Relaxed structures: MgLaRu2Ge2

In MgLaRu2Ge2, one Ru atom in 8 was replaced by Ni, Cu or Ag. All runs used one cell of 24 atoms, in which the atoms and the lattice relaxed.

MgLaRu2Ge2 (P4mm), relaxed in PBEsol:
{"group": "P4mm", "cell": {"a": 4.27, "c": 6.405}, "sites": [["Ge", "1a", 0, 0, 0.5222], ["Ge", "1b", 0.5, 0.5, 0.135], ["La", "1a", 0, 0, 0.999], ["Mg", "1b", 0.5, 0.5, 0.6341], ["Ru", "2c", 0, 0.5, 0.3386]]}

MgLaRu2Ge2 (P4mm), relaxed in r2SCAN+rVV10:
{"group": "P4mm", "cell": {"a": 4.291, "c": 6.429}, "sites": [["Ge", "1a", 0, 0, 0.521], ["Ge", "1b", 0.5, 0.5, 0.138], ["La", "1a", 0, 0, 0.9984], ["Mg", "1b", 0.5, 0.5, 0.6287], ["Ru", "2c", 0, 0.5, 0.3407]]}

Ni substituting for Ru in MgLaRu2Ge2 (P4mm), 1 in 8, relaxed in r2SCAN:
{"group": "Imm2", "cell": {"a": 8.508, "b": 8.515, "c": 13.09}, "sites": [["Ge", "4c", 0.2477, 0, 0.4269], ["Ge", "4c", 0.2479, 0.5, 0.4326], ["Ge", "4d", 0, 0.2467, 0.7388], ["Ge", "4d", 0, 0.2549, 0.2352], ["La", "4d", 0, 0.2459, 0.5036], ["La", "4d", 0, 0.2521, 0.0004], ["Mg", "4c", 0.2459, 0.5, 0.1883], ["Mg", "4c", 0.2486, 0, 0.186], ["Ni", "2b", 0, 0.5, 0.3331], ["Ru", "2a", 0, 0, 0.3256], ["Ru", "2a", 0, 0, 0.8343], ["Ru", "2b", 0, 0.5, 0.8276], ["Ru", "8e", 0.246, 0.2539, 0.3302]]}

Ni substituting for Ru in MgLaRu2Ge2 (P4mm), 1 in 8, relaxed in PBEsol:
{"group": "Imm2", "cell": {"a": 8.444, "b": 8.446, "c": 12.958}, "sites": [["Ge", "4c", 0.2471, 0, 0.435], ["Ge", "4c", 0.2475, 0.5, 0.4296], ["Ge", "4d", 0, 0.244, 0.2349], ["Ge", "4d", 0, 0.2534, 0.738], ["La", "4d", 0, 0.2482, 0.0007], ["La", "4d", 0, 0.254, 0.5036], ["Mg", "4c", 0.247, 0, 0.1839], ["Mg", "4c", 0.2491, 0.5, 0.1819], ["Ni", "2a", 0, 0, 0.334], ["Ru", "2a", 0, 0, 0.829], ["Ru", "2b", 0, 0.5, 0.3259], ["Ru", "2b", 0, 0.5, 0.8358], ["Ru", "8e", 0.2464, 0.2463, 0.3312]]}

Ni substituting for Ru in MgLaRu2Ge2 (P4mm), 1 in 8, relaxed in r2SCAN+rVV10:
{"group": "Imm2", "cell": {"a": 8.48, "b": 8.486, "c": 13.023}, "sites": [["Ge", "4c", 0.2477, 0, 0.4276], ["Ge", "4c", 0.2478, 0.5, 0.4336], ["Ge", "4d", 0, 0.2465, 0.7386], ["Ge", "4d", 0, 0.2554, 0.2351], ["La", "4d", 0, 0.2458, 0.504], ["La", "4d", 0, 0.2521, 0.0008], ["Mg", "4c", 0.2462, 0.5, 0.1869], ["Mg", "4c", 0.2488, 0, 0.1847], ["Ni", "2b", 0, 0.5, 0.3332], ["Ru", "2a", 0, 0, 0.3254], ["Ru", "2a", 0, 0, 0.8347], ["Ru", "2b", 0, 0.5, 0.8276], ["Ru", "8e", 0.246, 0.254, 0.3304]]}

Cu substituting for Ru in MgLaRu2Ge2 (P4mm), 1 in 8, relaxed in r2SCAN:
{"group": "Imm2", "cell": {"a": 8.533, "b": 8.568, "c": 13.049}, "sites": [["Cu", "2b", 0, 0.5, 0.3329], ["Ge", "4c", 0.2478, 0, 0.4276], ["Ge", "4c", 0.2499, 0, 0.9332], ["Ge", "4d", 0, 0.2484, 0.7394], ["Ge", "4d", 0, 0.2526, 0.2344], ["La", "4d", 0, 0.2444, 0.5034], ["La", "4d", 0, 0.2529, 0.0005], ["Mg", "4c", 0.2483, 0.5, 0.1883], ["Mg", "4c", 0.2487, 0, 0.1854], ["Ru", "2a", 0, 0, 0.3254], ["Ru", "2a", 0, 0, 0.833], ["Ru", "2b", 0, 0.5, 0.8291], ["Ru", "8e", 0.2471, 0.2516, 0.33]]}

Cu substituting for Ru in MgLaRu2Ge2 (P4mm), 1 in 8, relaxed in PBEsol:
{"group": "Imm2", "cell": {"a": 8.451, "b": 8.483, "c": 12.956}, "sites": [["Cu", "2a", 0, 0, 0.3333], ["Ge", "4c", 0.2471, 0.5, 0.4299], ["Ge", "4c", 0.2497, 0, 0.4359], ["Ge", "4d", 0, 0.2473, 0.2332], ["Ge", "4d", 0, 0.2521, 0.7386], ["La", "4d", 0, 0.2466, 0.0007], ["La", "4d", 0, 0.2552, 0.504], ["Mg", "4c", 0.2491, 0.5, 0.1816], ["Mg", "4c", 0.2495, 0, 0.1837], ["Ru", "2a", 0, 0, 0.8303], ["Ru", "2b", 0, 0.5, 0.3261], ["Ru", "2b", 0, 0.5, 0.8348], ["Ru", "8e", 0.2466, 0.2477, 0.3313]]}

Cu substituting for Ru in MgLaRu2Ge2 (P4mm), 1 in 8, relaxed in r2SCAN+rVV10:
{"group": "Imm2", "cell": {"a": 8.501, "b": 8.534, "c": 12.99}, "sites": [["Cu", "2a", 0, 0, 0.333], ["Ge", "4c", 0.2477, 0.5, 0.4284], ["Ge", "4c", 0.2499, 0.5, 0.9342], ["Ge", "4d", 0, 0.2472, 0.2341], ["Ge", "4d", 0, 0.2517, 0.7391], ["La", "4d", 0, 0.2471, 0.0009], ["La", "4d", 0, 0.2555, 0.504], ["Mg", "4c", 0.2485, 0, 0.1868], ["Mg", "4c", 0.2489, 0.5, 0.1841], ["Ru", "2a", 0, 0, 0.8292], ["Ru", "2b", 0, 0.5, 0.3254], ["Ru", "2b", 0, 0.5, 0.8333], ["Ru", "8e", 0.247, 0.2481, 0.3302]]}

Ag substituting for Ru in MgLaRu2Ge2 (P4mm), 1 in 8, relaxed in r2SCAN:
{"group": "Imm2", "cell": {"a": 8.534, "b": 8.572, "c": 13.17}, "sites": [["Ag", "2b", 0, 0.5, 0.3222], ["Ge", "4c", 0.2416, 0, 0.9387], ["Ge", "4c", 0.2471, 0, 0.4267], ["Ge", "4d", 0, 0.2337, 0.2286], ["Ge", "4d", 0, 0.2465, 0.7405], ["La", "4d", 0, 0.2452, 0.5057], ["La", "4d", 0, 0.2594, 0.0005], ["Mg", "4c", 0.2386, 0, 0.6849], ["Mg", "4c", 0.2494, 0, 0.1866], ["Ru", "2a", 0, 0, 0.3311], ["Ru", "2a", 0, 0, 0.8361], ["Ru", "2b", 0, 0.5, 0.828], ["Ru", "8e", 0.2451, 0.2548, 0.3308]]}

Ag substituting for Ru in MgLaRu2Ge2 (P4mm), 1 in 8, relaxed in PBEsol:
{"group": "Imm2", "cell": {"a": 8.457, "b": 8.5, "c": 13.054}, "sites": [["Ag", "2b", 0, 0.5, 0.3237], ["Ge", "4c", 0.2425, 0, 0.9406], ["Ge", "4c", 0.247, 0, 0.4294], ["Ge", "4d", 0, 0.2348, 0.2281], ["Ge", "4d", 0, 0.2467, 0.7397], ["La", "4d", 0, 0.2453, 0.506], ["La", "4d", 0, 0.2589, 0.0004], ["Mg", "4c", 0.2404, 0, 0.681], ["Mg", "4c", 0.2498, 0.5, 0.6828], ["Ru", "2a", 0, 0, 0.3318], ["Ru", "2a", 0, 0, 0.8366], ["Ru", "2b", 0, 0.5, 0.8293], ["Ru", "8e", 0.245, 0.2546, 0.3319]]}

Ag substituting for Ru in MgLaRu2Ge2 (P4mm), 1 in 8, relaxed in r2SCAN+rVV10:
{"group": "Imm2", "cell": {"a": 8.503, "b": 8.541, "c": 13.108}, "sites": [["Ag", "2b", 0, 0.5, 0.3227], ["Ge", "4c", 0.2417, 0, 0.9397], ["Ge", "4c", 0.2471, 0, 0.4274], ["Ge", "4d", 0, 0.234, 0.2285], ["Ge", "4d", 0, 0.2463, 0.7402], ["La", "4d", 0, 0.2454, 0.5062], ["La", "4d", 0, 0.2596, 0.0008], ["Mg", "4c", 0.2392, 0, 0.6836], ["Mg", "4c", 0.2495, 0, 0.1852], ["Ru", "2a", 0, 0, 0.3312], ["Ru", "2a", 0, 0, 0.8363], ["Ru", "2b", 0, 0.5, 0.8279], ["Ru", "8e", 0.2451, 0.255, 0.3309]]}
